Relaxed structures: SrNaInHg

In SrNaInHg, every Sr atom was replaced by K, Sc, Eu or Gd. Each began in the structure of SrNaInHg, and the atoms and the lattice relaxed within its symmetry.

SrNaInHg (P4/nmm), unstable to distortion according to a learned potential, relaxed in PBE (our DFT code):
{"group": "P4/nmm", "origin": 2, "cell": {"a": 5.438, "c": 8.173}, "sites": [["Hg", "2a", 0.25, 0.75, 0], ["In", "2b", 0.25, 0.75, 0.5], ["Na", "2c", 0.25, 0.25, 0.7494], ["Sr", "2c", 0.25, 0.25, 0.2406]]}

SrNaInHg (P4/nmm), unstable to distortion according to a learned potential, relaxed in PBEsol (GPAW):
{"group": "P4/nmm", "origin": 2, "cell": {"a": 5.314, "c": 8.0}, "sites": [["Hg", "2a", 0.25, 0.75, 0], ["In", "2b", 0.25, 0.75, 0.5], ["Na", "2c", 0.25, 0.25, 0.7519], ["Sr", "2c", 0.25, 0.25, 0.2409]]}

SrNaInHg (P4/nmm), unstable to distortion according to a learned potential, relaxed in r2SCAN (our DFT code):
{"group": "P4/nmm", "origin": 2, "cell": {"a": 5.373, "c": 8.09}, "sites": [["Hg", "2a", 0.25, 0.75, 0], ["In", "2b", 0.25, 0.75, 0.5], ["Na", "2c", 0.25, 0.25, 0.7495], ["Sr", "2c", 0.25, 0.25, 0.2402]]}

SrNaInHg (P4/nmm), unstable to distortion according to a learned potential, relaxed in rev-vdW-DF2 (CP2K):
{"group": "P4/nmm", "origin": 2, "cell": {"a": 5.395, "c": 8.076}, "sites": [["Hg", "2a", 0.25, 0.75, 0], ["In", "2b", 0.25, 0.75, 0.5], ["Na", "2c", 0.25, 0.25, 0.7551], ["Sr", "2c", 0.25, 0.25, 0.2415]]}

KNaInHg (P4/nmm), unstable to distortion according to a learned potential, relaxed in r2SCAN (our DFT code):
{"group": "P4/nmm", "origin": 2, "cell": {"a": 5.022, "c": 9.827}, "sites": [["Hg", "2a", 0.25, 0.75, 0], ["In", "2b", 0.25, 0.75, 0.5], ["K", "2c", 0.25, 0.25, 0.2349], ["Na", "2c", 0.25, 0.25, 0.7364]]}

ScNaInHg (P4/nmm), relaxed in PBEsol (GPAW):
{"group": "P4/nmm", "origin": 2, "cell": {"a": 4.95, "c": 7.169}, "sites": [["Hg", "2a", 0.25, 0.75, 0], ["In", "2b", 0.25, 0.75, 0.5], ["Na", "2c", 0.25, 0.25, 0.7569], ["Sc", "2c", 0.25, 0.25, 0.2368]]}

ScNaInHg (P4/nmm), relaxed in r2SCAN (our DFT code):
{"group": "P4/nmm", "origin": 2, "cell": {"a": 4.96, "c": 7.321}, "sites": [["Hg", "2a", 0.25, 0.75, 0], ["In", "2b", 0.25, 0.75, 0.5], ["Na", "2c", 0.25, 0.25, 0.7578], ["Sc", "2c", 0.25, 0.25, 0.2338]]}

EuNaInHg (P4/nmm), spin-polarized, relaxed in r2SCAN (our DFT code):
{"group": "P4/nmm", "origin": 2, "cell": {"a": 5.277, "c": 7.866}, "sites": [["Eu", "2c", 0.25, 0.25, 0.2421], ["Hg", "2a", 0.25, 0.75, 0], ["In", "2b", 0.25, 0.75, 0.5], ["Na", "2c", 0.25, 0.25, 0.7537]]}

GdNaInHg (P4/nmm), spin-polarized, relaxed in r2SCAN (our DFT code):
{"group": "P4/nmm", "origin": 2, "cell": {"a": 5.184, "c": 7.532}, "sites": [["Gd", "2c", 0.25, 0.25, 0.2377], ["Hg", "2a", 0.25, 0.75, 0], ["In", "2b", 0.25, 0.75, 0.5], ["Na", "2c", 0.25, 0.25, 0.7554]]}

KNaInHg (P4/nmm), held on the lattice of SrNaInHg, relaxed in PBE (our DFT code):
{"group": "P4/nmm", "origin": 2, "cell": {"a": 5.438, "c": 8.174}, "sites": [["Hg", "2a", 0.25, 0.75, 0], ["In", "2b", 0.25, 0.75, 0.5], ["K", "2c", 0.25, 0.25, 0.2398], ["Na", "2c", 0.25, 0.25, 0.7483]]}

KNaInHg (P4/nmm), held on the lattice of SrNaInHg, relaxed in r2SCAN (our DFT code):
{"group": "P4/nmm", "origin": 2, "cell": {"a": 5.372, "c": 8.092}, "sites": [["Hg", "2a", 0.25, 0.75, 0], ["In", "2b", 0.25, 0.75, 0.5], ["K", "2c", 0.25, 0.25, 0.2386], ["Na", "2c", 0.25, 0.25, 0.7472]]}
